Relaxed structures: ZnGeN2

In ZnGeN2, every Ge atom was replaced by Si or Sn. Each began in the structure of ZnGeN2, and the atoms and the lattice relaxed within its symmetry.

ZnGeN2 (Pna21), relaxed in WC (SIESTA):
{"group": "Pna2_1", "cell": {"a": 5.469, "b": 6.445, "c": 5.206}, "sites": [["Ge", "4a", 0.0774, 0.1253, 0], ["N", "4a", 0.0684, 0.1125, 0.3616], ["N", "4a", 0.0956, 0.638, 0.3898], ["Zn", "4a", 0.0833, 0.6243, 0.9996]]}

ZnSiN2 (Pna21), relaxed in WC (SIESTA):
{"group": "Pna2_1", "cell": {"a": 5.244, "b": 6.26, "c": 5.034}, "sites": [["N", "4a", 0.057, 0.1007, 0.3479], ["N", "4a", 0.1062, 0.6503, 0.4028], ["Si", "4a", 0.073, 0.125, 0.0002], ["Zn", "4a", 0.083, 0.6242, 0.0001]]}

ZnSnN2 (Pna21), relaxed in WC (SIESTA):
{"group": "Pna2_1", "cell": {"a": 5.873, "b": 6.758, "c": 5.499}, "sites": [["N", "4a", 0.0775, 0.6216, 0.3711], ["N", "4a", 0.0847, 0.128, 0.3814], ["Sn", "4a", 0.0888, 0.1249, 0.9994], ["Zn", "4a", 0.0831, 0.6253, 0.9992]]}

ZnSnN2 (Pna21), held on the lattice of ZnGeN2, relaxed in r2SCAN (VASP):
{"group": "Pna2_1", "cell": {"a": 5.453, "b": 6.434, "c": 5.193}, "sites": [["N", "4a", 0.0633, 0.6223, 0.3687], ["N", "4a", 0.0787, 0.1287, 0.3818], ["Sn", "4a", 0.0977, 0.1228, 0.0002], ["Zn", "4a", 0.0856, 0.6259, 0.0003]]}

ZnSnN2 (Pna21), held on the lattice of ZnGeN2, relaxed in PBEsol (VASP):
{"group": "Pna2_1", "cell": {"a": 5.447, "b": 6.412, "c": 5.189}, "sites": [["N", "4a", 0.0611, 0.6215, 0.3675], ["N", "4a", 0.0775, 0.1295, 0.3822], ["Sn", "4a", 0.0997, 0.1227, 0.0005], ["Zn", "4a", 0.088, 0.626, 0.0008]]}

ZnSnN2 (Pna21), held on the lattice of ZnGeN2, relaxed in WC (SIESTA):
{"group": "Pna2_1", "cell": {"a": 5.469, "b": 6.445, "c": 5.206}, "sites": [["N", "4a", 0.0581, 0.6201, 0.3663], ["N", "4a", 0.0772, 0.1306, 0.3837], ["Sn", "4a", 0.1014, 0.1227, 0.0003], ["Zn", "4a", 0.0892, 0.6263, 0.0007]]}
